Computed properties of CsKAu2 (P4/mmm)

This crystal was modelled from CsRbAu2 (P4/mmm; itself made from CsAu by substitution) by replacing Rb by K.

Method
The geometry is from PBE (VASP, 450 eV cutoff) under symmetry constraints. Single-point runs followed with r2SCAN (GPAW) and PBEsol+D3(BJ) (GPAW). Values from the machine-learned potential PET-OMat-S follow a separate relaxation.

Computing times, on virtual CPUs of a shared server
Method | k-points | One run
PBE (VASP) | 8×8×4 | not given
PBEsol+D3(BJ) (GPAW) | 8×8×4 | 2 min on 2 CPUs
r2SCAN (GPAW) | 8×8×4 | 4.7 min on 2 CPUs
PET-OMat-S | n/a | under 1 s on 1 CPU
One run is the wall time to compute the 4-atom cell from scratch, at fixed geometry with those k-points, plus any analysis of its bands, orbitals and charges, which differs between methods.

Structure
{"space_group": "P4/mmm (No. 123)", "abc_angstrom": [4.231, 4.231, 8.187], "angles": [90, 90, 90], "sites": [["K", "1a", 0, 0, 0], ["Cs", "1b", 0, 0, 0.5], ["Au", "2h", 0.5, 0.5, 0.2107]]}

Stability
At 0 K, PBE finds no imaginary vibration at the zone centre.

Properties
Property | Method and value
Band gap (eV) | PBE gives 0.27, r2SCAN gives 0.52, PBEsol+D3(BJ) gives 0.16
Formation energy (eV/atom) | PBE gives −0.302, PET-OMat-S gives −0.317
Volume per atom (Å³) | PBE gives 36.63, PET-OMat-S gives 36.59
Bulk modulus (GPa) | PBE gives 13, PET-OMat-S gives 12
Harmonic-mean electron mass (m_e) | r2SCAN gives 0.291
Harmonic-mean hole mass (m_e) | r2SCAN gives 0.19
Shear modulus (GPa) | PBE gives 7, PET-OMat-S gives 6
Highest TO phonon at Γ (cm⁻¹) | PBE gives 115, PET-OMat-S gives 116